Computed properties of FeCo2NiB2 (Fmm2)

The starting structure is that of Fe2B (I4/mcm), with 1/2 of the Fe replaced by Co and 1/4 of the Fe replaced by Ni in one ordered arrangement.

Method
We optimised the atoms and lattice with plane-wave PBEsol in Quantum ESPRESSO, keeping the symmetry. We then ran optB86b-vdW (VASP) on the result. For comparison we relaxed it with the machine-learned potential PET-OMat-S.

Computing times, on virtual CPUs of a shared server
Method | k-points | One run
PBEsol (Quantum ESPRESSO) | 12×12×12 | 2.6 min on 16 CPUs
optB86b-vdW (VASP) | 12×12×12 | not given
PET-OMat-S | n/a | under 1 s on 1 CPU
One run is the wall time to compute the 6-atom cell from scratch, at fixed geometry with those k-points, plus any analysis of its bands, orbitals and charges, which differs between methods.

The density of states is a broadened average over interpolated bands, and can be 20% or more from the value at the Fermi level itself. Bulk FeCo2NiB2 was computed with parallel spins. At its relaxed geometry under PBEsol, one antiparallel start ends about 35 meV per magnetic atom higher, and no other order was tried.

Structure
The crystal is orthorhombic, Fmm2 (No. 42), with a = 4.161 Å, b = 7.056 Å, c = 6.957 Å. Its sites are B 8b (1/4, 1/4, 0.250); Fe 4a (0, 0, 0.668); Co 8c (0, 0.335, 0.498); Ni 4a (0, 0, 0.335).

Properties
Property | PBEsol | PET-OMat-S | optB86b-vdW
Formation energy (eV/atom) | −0.286 | −0.247 | n/a
Spin moment per atom (μB) | 0.71 | n/a | 0.63
Volume per atom (Å³) | 8.51 | 8.79 | n/a
Bulk modulus (GPa) | n/a | 245 | n/a
Density of states at E_F (states/eV per atom) | 1.02 | n/a | 1.02

It has no band gap in PBEsol, and the states at the Fermi level are mainly Co d and Fe d.

Stability
At 0 K, PET-OMat-S finds no imaginary vibration in a supercell of 48 atoms.